Computed properties of Ru3AgS3 (P63/m)

This crystal was modelled from Mo3AgS3 (P63/m; itself made from Mo3AgSe3 by substitution) by replacing Mo by Ru.

Method
We optimised the atoms and lattice with plane-wave LDA in VASP, keeping the symmetry. For comparison we relaxed it with the machine-learned potential PET-MAD-S 1.6.

Computing times, on virtual CPUs of a shared server
Method | k-points | One run
LDA (VASP) | 5×5×7 | 2.7 min on 1 CPU
SCAN (VASP) | 5×5×7 | 3.6 min on 2 CPUs
PET-MAD-S 1.6 | n/a | under 1 s on 1 CPU
One run is the wall time to compute the 14-atom cell from scratch, at fixed geometry with those k-points, plus any analysis of its bands, orbitals and charges, which differs between methods.

The density of states is a broadened average over interpolated bands, and can be 20% or more from the value at the Fermi level itself. The formation energy's elemental references include the S8 molecule.

Structure
The crystal is hexagonal (P63/m). Its primitive cell in POSCAR format:
Ru3AgS3
1.0
7.5793 0 0
-3.7897 6.5639 0
0 0 4.2999
S Ru Ag
6 6 2
Direct
0.2888 0.889 0.75
0.6002 0.7112 0.75
0.111 0.3998 0.75
0.7112 0.111 0.25
0.3998 0.2888 0.25
0.889 0.6002 0.25
0.9352 0.7701 0.75
0.8348 0.0648 0.75
0.2299 0.1652 0.75
0.0648 0.2299 0.25
0.1652 0.9352 0.25
0.7701 0.8348 0.25
0.6667 0.3333 0.75
0.3333 0.6667 0.25

Stability
At 0 K, PET-MAD-S 1.6 finds no imaginary vibration in a supercell of 28 atoms.

Properties
Property | Method and value
Formation energy (eV/atom) | LDA gives −0.161, PET-MAD-S 1.6 gives −0.164
Volume per atom (Å³) | LDA gives 15.28, PET-MAD-S 1.6 gives 16.54
Bulk modulus (GPa) | PET-MAD-S 1.6 gives 70
Density of states within 0.4 eV of E_F (states/eV per atom) | LDA gives 0.77

It has no band gap in LDA, and the states at the Fermi level are mainly Ru d.